Tetragonal Ti2Mo2GeSi from first principles

Ti2Mo2GeSi was built from Ti2V2GeSi (P4mm) by replacing V by Mo.

The geometry is from r2SCAN (our DFT code, 500 eV cutoff) under symmetry constraints. Values from the hybrid HSE06 (our DFT code) follow a separate relaxation.

Computing times, on virtual CPUs of a shared AMD EPYC server
Method | k-points | One run
r2SCAN (our DFT code) | 10×10×5 | 42 s on 1 CPU
LAK (VASP) | 10×10×5 | not given
OFR2 (VASP) | 10×10×5 | not given
HSE06 (our DFT code) | 8×8×4 | 83 s on 2 CPUs
HISS (our DFT code) | 8×8×4 | 88 s on 2 CPUs
One run is the wall time to compute the 6-atom cell from scratch, at fixed geometry with those k-points, plus any analysis of its bands, orbitals and charges, which differs between methods.

The plasma energy is the unscreened one, from the bands' slopes on the Fermi surface, which was sampled on a fine grid of its own, and not on the k-mesh. It is not the plasmon's energy, which is shifted by transitions between bands. Among metals that have been measured, Drude fits to optical data mostly come within 10% of such values for simple and noble metals. They are up to about 40% lower for transition metals and their compounds, and lower still for strongly correlated ones. The mean over directions is a root mean square, and can be far from the value in any one direction: here the values in the basal plane and along c differ by a factor of up to 1.6. The product ρλ of resistivity and mean free path follows from the Fermi surface alone, which was sampled on a fine grid of its own, and not on the k-mesh. It assumes one mean free path λ for all electrons, and gives neither ρ nor λ by itself. The smaller it is, the less resistivity a thin film's or wire's surfaces add. As a guide to real films it is rough: among metals that have been measured, fits to resistivity against thickness match it for some, and are larger for most, at times tenfold. The mean over directions is a harmonic one, and can be far from the value in any one direction: here the values in the basal plane and along c differ by a factor of up to 2.1. HSE06 tends to make a metal's bands too wide and its moments too large, so a GGA is often nearer to measurement.

The crystal is tetragonal (P4mm). Its primitive cell in POSCAR format:
Ti2Mo2GeSi
1.0
3.6602 0 0
0 3.6602 0
0 0 7.0282
Si Ti Mo Ge
1 2 2 1
Direct
0.5 0.5 0.9182
0 0 0.9939
0.5 0.5 0.2826
0.5 0 0.6456
0 0.5 0.6456
0 0 0.361

Formation energy (eV/atom): r2SCAN gives −0.483, HSE06 gives −0.494
Volume per atom (Å³): r2SCAN gives 15.69, HSE06 gives 15.49
Drude plasma energy (mean over directions), in eV: r2SCAN gives 4.34
Resistivity times mean free path, ρλ (mean over directions), in 10⁻¹⁶ Ω m²: r2SCAN gives 11.5

It has no band gap in r2SCAN, and the states at the Fermi level are mainly Ti d and Mo d. It has none in HSE06 or HISS either.

At 0 K, PBEsol in our DFT code finds it unstable against strain.